Relaxed structures: NiO

In strained NiO, one Ni atom in 14 was replaced by Fe, Au or Bi. All runs used one cell of 28 atoms, in which the atoms and the lattice normal to the strained plane relaxed.

NiO (R-3m), under -3% of biaxial strain in the (0001) plane, spin-polarized, relaxed in PBE (VASP):
{"group": "R-3m", "cell": {"a": 2.881, "c": 7.485}, "sites": [["Ni", "3a", 0, 0, 0], ["O", "3b", 0, 0, 0.5]]}

NiO (R-3m), under -3% of biaxial strain in the (0001) plane, spin-polarized, relaxed in LAK (VASP):
{"group": "R-3m", "cell": {"a": 2.881, "c": 7.544}, "sites": [["Ni", "3a", 0, 0, 0], ["O", "3b", 0, 0, 0.5]]}

Fe substituting for Ni in NiO (R-3m), under -3% of biaxial strain in the (0001) plane, 1 in 14, spin-polarized, relaxed in PBE (VASP):
{"group": "R-3", "cell": {"a": 7.622, "c": 15.07}, "sites": [["Fe", "3a", 0, 0, 0], ["Ni", "3b", 0, 0, 0.5], ["Ni", "18f", 0.0474, 0.2382, 0.6666], ["Ni", "18f", 0.0485, 0.2388, 0.1673], ["O", "6c", 0, 0, 0.2503], ["O", "18f", 0.0468, 0.2376, 0.4166], ["O", "18f", 0.0479, 0.2387, 0.9161]]}

Au substituting for Ni in NiO (R-3m), under -3% of biaxial strain in the (0001) plane, 1 in 14, spin-polarized, relaxed in PBE (VASP):
{"group": "R-3", "cell": {"a": 7.622, "c": 15.39}, "sites": [["Au", "3a", 0, 0, 0], ["Ni", "3b", 0, 0, 0.5], ["Ni", "18f", 0.0446, 0.2366, 0.6671], ["Ni", "18f", 0.0563, 0.2381, 0.1653], ["O", "6c", 0, 0, 0.2503], ["O", "18f", 0.0416, 0.2342, 0.415], ["O", "18f", 0.0521, 0.2617, 0.9069]]}

Bi substituting for Ni in NiO (R-3m), under -3% of biaxial strain in the (0001) plane, 1 in 14, spin-polarized, relaxed in PBE (VASP):
{"group": "R-3", "cell": {"a": 7.622, "c": 15.712}, "sites": [["Bi", "3a", 0, 0, 0], ["Ni", "3b", 0, 0, 0.5], ["Ni", "18f", 0.0393, 0.2299, 0.6669], ["Ni", "18f", 0.0587, 0.2408, 0.168], ["O", "6c", 0, 0, 0.2512], ["O", "18f", 0.038, 0.2329, 0.4145], ["O", "18f", 0.0507, 0.2584, 0.9076]]}

Bi substituting for Ni in NiO (R-3m), under -3% of biaxial strain in the (0001) plane, 1 in 14, spin-polarized, relaxed in LAK (VASP):
{"group": "R-3", "cell": {"a": 7.622, "c": 15.768}, "sites": [["Bi", "3a", 0, 0, 0], ["Ni", "3b", 0, 0, 0.5], ["Ni", "18f", 0.039, 0.2287, 0.6673], ["Ni", "18f", 0.0569, 0.2414, 0.168], ["O", "6c", 0, 0, 0.2492], ["O", "18f", 0.0397, 0.2339, 0.4153], ["O", "18f", 0.0519, 0.2561, 0.9094]]}
